Relaxed structures: Na2Se

The outermost plane of Na on both faces of a (110) film of Na2Se was replaced by Li or Ag. The film has 12 atoms in its cell. They relaxed, at the in-plane lattice that an earlier step gave it.

A (110) film of Na2Se, about 10 Å thick, relaxed in PBE (VASP):
12
Lattice="4.8347 0 0 0 6.8374 0 0 0 20.2521" pbc="T T F"
Na 0 1.859 6.582
Se 2.417 3.419 6.575
Na 0 4.978 6.582
Se 0 0 8.836
Na 2.417 1.719 8.93
Na 2.417 5.118 8.93
Na 0 1.7 11.322
Na 0 5.138 11.322
Se 2.417 3.419 11.416
Se 0 0 13.678
Na 2.417 1.56 13.67
Na 2.417 5.278 13.67

A (110) film of Na2Se, about 10 Å thick, with Li for the outermost Na, relaxed in PBE (VASP):
12
Lattice="4.8347 0 0 0 6.8374 0 0 0 20.1028" pbc="T T F"
Se 2.417 3.419 6.705
Li 0 1.995 6.857
Li 0 4.843 6.857
Se 0 0 8.626
Na 2.417 1.673 8.908
Na 2.417 5.164 8.908
Na 0 1.745 11.195
Na 0 5.092 11.195
Se 2.417 3.419 11.476
Li 2.417 1.424 13.245
Li 2.417 5.413 13.245
Se 0 0 13.398

A (110) film of Na2Se, about 10 Å thick, with Ag for the outermost Na, relaxed in PBE (VASP):
12
Lattice="4.8347 0 0 0 6.8374 0 0 0 20.1028" pbc="T T F"
Se 2.417 3.419 6.496
Ag 0 2.04 6.982
Ag 0 4.797 6.982
Se 0 0 8.736
Na 2.417 1.698 8.82
Na 2.417 5.139 8.82
Na 0 1.721 11.283
Na 0 5.117 11.283
Se 2.417 3.419 11.367
Ag 2.417 1.379 13.121
Ag 2.417 5.459 13.121
Se 0 0 13.607
